Relaxed structures: Ta2W9Mo

One point defect at a time was put into Ta2W9Mo: Ta vacancy; W vacancy (site 1 of 4). The perfect cell has 24 atoms. Its lattice was held, and the atoms relaxed.

Ta2W9Mo (I4/mmm), relaxed in r2SCAN:
{"group": "I4/mmm", "cell": {"a": 4.505, "c": 19.117}, "sites": [["Mo", "2b", 0, 0, 0.5], ["Ta", "4e", 0, 0, 0.166], ["W", "2a", 0, 0, 0], ["W", "4d", 0, 0.5, 0.25], ["W", "4e", 0, 0, 0.3332], ["W", "8g", 0, 0.5, 0.0821]]}

Ta2W9Mo (I4/mmm), relaxed in PBEsol:
{"group": "I4/mmm", "cell": {"a": 4.483, "c": 19.018}, "sites": [["Mo", "2b", 0, 0, 0.5], ["Ta", "4e", 0, 0, 0.166], ["W", "2a", 0, 0, 0], ["W", "4d", 0, 0.5, 0.25], ["W", "4e", 0, 0, 0.3333], ["W", "8g", 0, 0.5, 0.0821]]}

Ta2W9Mo (I4/mmm), relaxed in r2SCAN+SOC:
{"group": "I4/mmm", "cell": {"a": 4.505, "c": 19.127}, "sites": [["Mo", "2b", 0, 0, 0.5], ["Ta", "4e", 0, 0, 0.166], ["W", "2a", 0, 0, 0], ["W", "4d", 0, 0.5, 0.25], ["W", "4e", 0, 0, 0.3332], ["W", "8g", 0, 0.5, 0.0821]]}

A neutral Ta vacancy in Ta2W9Mo (I4/mmm), 24-atom cell, relaxed in r2SCAN:
23
Lattice="-4.5053 4.5053 0 -4.5053 -4.5053 0 2.2526 2.2526 9.5586" pbc="T T T"
Mo -2.253 -2.253 0.004
W -4.506 -2.252 1.569
W -6.757 -0.001 1.569
W -2.253 0.001 1.569
W -4.504 2.252 1.569
W -2.253 -2.253 3.214
Ta -4.505 0 3.186
Ta 0 0 3.173
W -2.253 2.253 3.209
W -4.468 -2.253 4.802
W -6.759 0.037 4.802
W -2.252 -0.037 4.802
W -4.543 2.253 4.802
W -4.505 0 6.375
W 0 0 6.374
Ta -2.253 2.253 6.384
W -2.253 -0.036 7.966
W -4.541 2.252 7.966
W 0.036 2.253 7.966
W -2.252 4.541 7.966
W -2.253 -2.253 9.531
Mo -4.505 0 9.547
W -2.253 2.253 9.531

A neutral Ta vacancy in Ta2W9Mo (I4/mmm), 24-atom cell, relaxed in PBEsol:
23
Lattice="-4.4827 4.4827 0 -4.4828 -4.4828 0 2.2414 2.2414 9.5092" pbc="T T T"
Mo -2.241 -2.241 0.002
W -4.484 -2.24 1.562
W -6.723 -0.001 1.562
W -2.242 0.001 1.562
W -4.482 2.24 1.562
W -2.241 -2.241 3.194
Ta -4.483 0 3.169
Ta 0 0 3.158
W -2.241 2.241 3.195
W -4.446 -2.242 4.777
W -6.724 0.037 4.777
W -2.241 -0.037 4.777
W -4.519 2.242 4.777
W -4.483 0 6.343
W 0 0 6.342
Ta -2.241 2.241 6.351
W -2.242 -0.035 7.924
W -4.518 2.241 7.924
W 0.035 2.242 7.924
W -2.241 4.518 7.924
W -2.241 -2.241 9.483
Mo -4.483 0 9.498
W -2.241 2.241 9.479

A neutral Ta vacancy in Ta2W9Mo (I4/mmm), 24-atom cell, relaxed in r2SCAN+SOC:
23
Lattice="-4.5053 4.5053 0 -4.5053 -4.5053 0 2.2526 2.2526 9.5633" pbc="T T T"
Mo -2.253 -2.253 0.001
W -4.506 -2.252 1.568
W -6.757 -0.001 1.568
W -2.254 0.001 1.568
W -4.504 2.252 1.568
W -2.253 -2.253 3.208
Ta -4.505 0 3.189
Ta 0 0 3.178
W -2.253 2.253 3.211
W -4.466 -2.252 4.808
W -6.758 0.039 4.808
W -2.253 -0.039 4.808
W -4.544 2.252 4.808
W -4.505 0 6.378
W 0 0 6.378
Ta -2.253 2.253 6.387
W -2.253 -0.037 7.968
W -4.542 2.252 7.968
W 0.037 2.253 7.968
W -2.252 4.542 7.968
W -2.253 -2.253 9.542
W -2.253 2.253 9.537
Mo -4.505 0 9.551

A neutral W vacancy (site 1 of 4) in Ta2W9Mo (I4/mmm), 24-atom cell, relaxed in r2SCAN:
{"group": "C222", "cell": {"a": 6.371, "b": 19.117, "c": 6.371}, "sites": [["Mo", "4k", 0.25, 0.25, 0.2494], ["Ta", "8l", 0.2387, 0.0811, 0.7387], ["W", "2a", 0, 0, 0], ["W", "2b", 0, 0.5, 0], ["W", "2c", 0, 0.5, 0.5], ["W", "4g", 0, 0.1675, 0], ["W", "4g", 0, 0.3333, 0], ["W", "4h", 0, 0.1685, 0.5], ["W", "4h", 0, 0.3325, 0.5], ["W", "4k", 0.25, 0.25, 0.7502], ["W", "8l", 0.2467, 0.4163, 0.2461]]}

A neutral W vacancy (site 1 of 4) in Ta2W9Mo (I4/mmm), 24-atom cell, relaxed in PBEsol:
{"group": "C222", "cell": {"a": 6.34, "b": 19.018, "c": 6.34}, "sites": [["Mo", "4k", 0.25, 0.25, 0.2496], ["Ta", "8l", 0.2394, 0.0813, 0.7394], ["W", "2a", 0, 0, 0], ["W", "2b", 0, 0.5, 0], ["W", "2c", 0, 0.5, 0.5], ["W", "4g", 0, 0.1675, 0], ["W", "4g", 0, 0.3335, 0], ["W", "4h", 0, 0.1683, 0.5], ["W", "4h", 0, 0.3325, 0.5], ["W", "4k", 0.25, 0.25, 0.7502], ["W", "8l", 0.2474, 0.4164, 0.2469]]}

A neutral W vacancy (site 1 of 4) in Ta2W9Mo (I4/mmm), 24-atom cell, relaxed in r2SCAN+SOC:
{"group": "C222", "cell": {"a": 6.371, "b": 19.127, "c": 6.371}, "sites": [["Mo", "4k", 0.25, 0.25, 0.2493], ["Ta", "8l", 0.2388, 0.0811, 0.7389], ["W", "2a", 0, 0, 0], ["W", "2b", 0, 0.5, 0], ["W", "2c", 0, 0.5, 0.5], ["W", "4g", 0, 0.1674, 0], ["W", "4g", 0, 0.3333, 0], ["W", "4h", 0, 0.1687, 0.5], ["W", "4h", 0, 0.3325, 0.5], ["W", "4k", 0.25, 0.25, 0.7502], ["W", "8l", 0.2471, 0.4165, 0.2465]]}
